CaCdV2O7 (C2)

This crystal was modelled from Cd2V2O7 (C2/m) by replacing 50% of the Cd by Ca in an ordered pattern.

r2SCAN: meta-GGA DFT (VASP), gave the structure
G0W0@PBEsol: many-body GW (VASP), at the r2SCAN geometry

Computing times, on virtual CPUs of a shared AMD EPYC server
Method | k-points | One run
r2SCAN (VASP) | 5×5×6 | 5.3 min on 2 CPUs
mTASK (VASP) | 5×5×6 | 22 min on 2 CPUs
HSE06 (VASP) | 3×3×3 | 5.4 min on 16 CPUs
G0W0@PBEsol (VASP) | 2×2×3 | 5 min on 16 CPUs
evGW0@r2SCAN (VASP) | 2×2×3 | 7.8 min on 16 CPUs
G0W0+BSE (VASP) | 4×4×5 | 9.4 min on 16 CPUs
One run is the wall time to compute the 11-atom cell from scratch, at fixed geometry with those k-points, plus any analysis of its bands, orbitals and charges, which differs between methods. The time of a method with +BSE in its name includes its semilocal bands and screening, but not the run whose gap it borrows.

The G0W0@PBEsol k-mesh misses a band edge, which was reached by a step of 0.14 eV along the r2SCAN bands. The thermal expansion is from quasi-harmonic theory to first order, for the perfect crystal. Against 74 measured crystals, r2SCAN's mean coefficient was typically 10% off, and one time in ten 30% or more. PBEsol's was no worse, at 9% and 21%. The phonons were computed in supercells, with k-meshes of their own. The learned potential's expansion is only a rough guide: typically 10% off PBEsol's, and at times a third or more.

data_CaCdV2O7
_symmetry_space_group_name_H-M 'C2'
_symmetry_Int_Tables_number 5
_cell_length_a 7.147
_cell_length_b 9.16
_cell_length_c 4.986
_cell_angle_alpha 90
_cell_angle_beta 102.31
_cell_angle_gamma 90
loop_
_atom_site_label
_atom_site_fract_x
_atom_site_fract_y
_atom_site_fract_z
O1 0 0.0143 0.5
O2 0.1103 0.4978 0.2885
O3 0.2473 0.1513 0.2203
O4 0.2332 0.8456 0.2242
V1 0.226 0.0006 0.4101
Ca1 0 0.3028 0
Cd1 0 0.6924 0

Method | Band gap (eV) | Formation energy (eV/atom) | Volume per atom (Å³) | Mean linear thermal expansion coefficient at 300 K (10⁻⁶/K)
r2SCAN | 3.27 | −2.615 | 14.50 | 2.94
G0W0@PBEsol | 5.01 | n/a | n/a | n/a

In r2SCAN the gap is indirect; the valence edge is mainly O p; the conduction edge is mainly V d. The self-consistent evGW0@r2SCAN in the program VASP gives a band gap of 5.60 eV. Excitons were added by the Bethe-Salpeter equation (G0W0+BSE, in VASP), on r2SCAN bands moved rigidly to the gap of G0W0@PBEsol. In tests, such excitons' binding energies lay 10 to 90% above those of published calculations. The ions are held still. In a polar crystal their screening weakens the real binding, at times severalfold if it is well under 1 eV. The equation's k-mesh and limited bands can put its refractive index 5% off, or 10% near the absorption edge. Too narrow a borrowed gap puts the excitons too low by as much, and an index too high. In G0W0+BSE, the lowest direct exciton's binding energy is 1.75 eV, the lowest bright exciton's energy is 3.75 eV and the mean refractive index at 589 nm is 2.00. The binding energy counts from the smallest direct gap, and that exciton is dark or weak.

At 0 K, r2SCAN finds no imaginary vibration at the zone centre.